Computed properties of K3La2YTe6 (C2/m)

K3La2YTe6 was derived from KLaTe2 (R-3m) by replacing 33.3% of the La by Y in an ordered pattern.

How was it computed?
Structure relaxed by PBEsol in the program VASP. Also run on that structure: the hybrid HSEsol (VASP).

Computing times, on virtual CPUs of a shared Intel Xeon server
Method | k-points | One run
PBEsol (VASP) | 4×4×3 | 5.7 min on 2 CPUs
HSEsol (VASP) | 2×2×2 | 8.4 min on 4 CPUs
One run is the wall time to compute the 12-atom cell from scratch, at fixed geometry with those k-points, plus any analysis of its bands, orbitals and charges, which differs between methods.

Spin-orbit coupling is left out of the properties listed below, though the crystal holds Te. The thermal expansion is from quasi-harmonic theory to first order, for the perfect crystal. Against 85 measured crystals, PBEsol's mean coefficient was typically 8% off in insulators and 12% in metals, mostly too low, and one time in ten a quarter off or more. The phonons were computed in supercells, with k-meshes of their own. The learned potential's expansion is only a rough guide: typically 10% off PBEsol's, and at times a third or more.

Where are the atoms?
data_K3La2YTe6
_symmetry_space_group_name_H-M 'C2/m'
_symmetry_Int_Tables_number 12
_cell_length_a 7.914
_cell_length_b 13.71
_cell_length_c 8.51
_cell_angle_alpha 90
_cell_angle_beta 108.1
_cell_angle_gamma 90
loop_
_atom_site_label
_atom_site_fract_x
_atom_site_fract_y
_atom_site_fract_z
K1 0 0.5 0.5
K2 0 0.1695 0.5
Te1 0.7497 0 0.2157
Te2 0.2329 0.1614 0.2149
Y1 0 0 0
La1 0 0.3337 0

What is known of its stability?
At 0 K, PBEsol finds no imaginary vibration at the zone centre. Its PBEsol energy of mixing from KLaTe2 and KYTe2 in the R-3m structure is +4 meV/atom.

What does the calculation predict?
Method | Band gap (eV) | Formation energy (eV/atom) | Volume per atom (Å³) | Mean linear thermal expansion coefficient at 300 K (10⁻⁶/K)
PBEsol | 1.40 | −1.426 | 36.57 | 18.3
HSEsol | 2.06 | n/a | n/a | n/a

In PBEsol the gap is indirect; the valence edge is mainly Te p; the conduction edge is mainly La d and Y d. LDA in the program GPAW has no result, as it didn't converge within the allowed steps.